Relaxed structures: Ag3In2

In Ag3In2, every Ag atom was replaced by Cu or Pd. Each began in the structure of Ag3In2, and the atoms and the lattice relaxed within its symmetry.

Ag3In2 (P-3m1), relaxed in PBEsol:
{"group": "P-3m1", "cell": {"a": 4.581, "c": 5.634}, "sites": [["Ag", "1a", 0, 0, 0], ["Ag", "2d", "1/3", "2/3", 0.1526], ["In", "2d", "1/3", "2/3", 0.6523]]}

Ag3In2 (P-3m1), relaxed in r2SCAN+SOC:
{"group": "P-3m1", "cell": {"a": 4.622, "c": 5.684}, "sites": [["Ag", "1a", 0, 0, 0], ["Ag", "2d", "1/3", "2/3", 0.1517], ["In", "2d", "1/3", "2/3", 0.6504]]}

Cu3In2 (P-3m1), relaxed in PBEsol:
{"group": "P-3m1", "cell": {"a": 4.188, "c": 5.378}, "sites": [["Cu", "1a", 0, 0, 0], ["Cu", "2d", "1/3", "2/3", 0.1355], ["In", "2d", "1/3", "2/3", 0.6561]]}

Cu3In2 (P-3m1), relaxed in r2SCAN+SOC:
{"group": "P-3m1", "cell": {"a": 4.215, "c": 5.396}, "sites": [["Cu", "1a", 0, 0, 0], ["Cu", "2d", "1/3", "2/3", 0.1359], ["In", "2d", "1/3", "2/3", 0.6566]]}

Pd3In2 (P-3m1), unstable to distortion according to a learned potential, relaxed in r2SCAN+SOC:
{"group": "P-3m1", "cell": {"a": 4.461, "c": 5.467}, "sites": [["In", "2d", "1/3", "2/3", 0.6762], ["Pd", "1a", 0, 0, 0], ["Pd", "2d", "1/3", "2/3", 0.1777]]}

Cu3In2 (P-3m1), held on the lattice of Ag3In2, relaxed in r2SCAN:
{"group": "P-3m1", "cell": {"a": 4.626, "c": 5.687}, "sites": [["Cu", "1a", 0, 0, 0], ["Cu", "2d", "1/3", "2/3", 0.1331], ["In", "2d", "1/3", "2/3", 0.6648]]}

Cu3In2 (P-3m1), held on the lattice of Ag3In2, relaxed in PBEsol:
{"group": "P-3m1", "cell": {"a": 4.581, "c": 5.634}, "sites": [["Cu", "1a", 0, 0, 0], ["Cu", "2d", "1/3", "2/3", 0.1344], ["In", "2d", "1/3", "2/3", 0.6645]]}

Cu3In2 (P-3m1), held on the lattice of Ag3In2, relaxed in r2SCAN+SOC:
{"group": "P-3m1", "cell": {"a": 4.622, "c": 5.685}, "sites": [["Cu", "1a", 0, 0, 0], ["Cu", "2d", "1/3", "2/3", 0.1332], ["In", "2d", "1/3", "2/3", 0.6646]]}
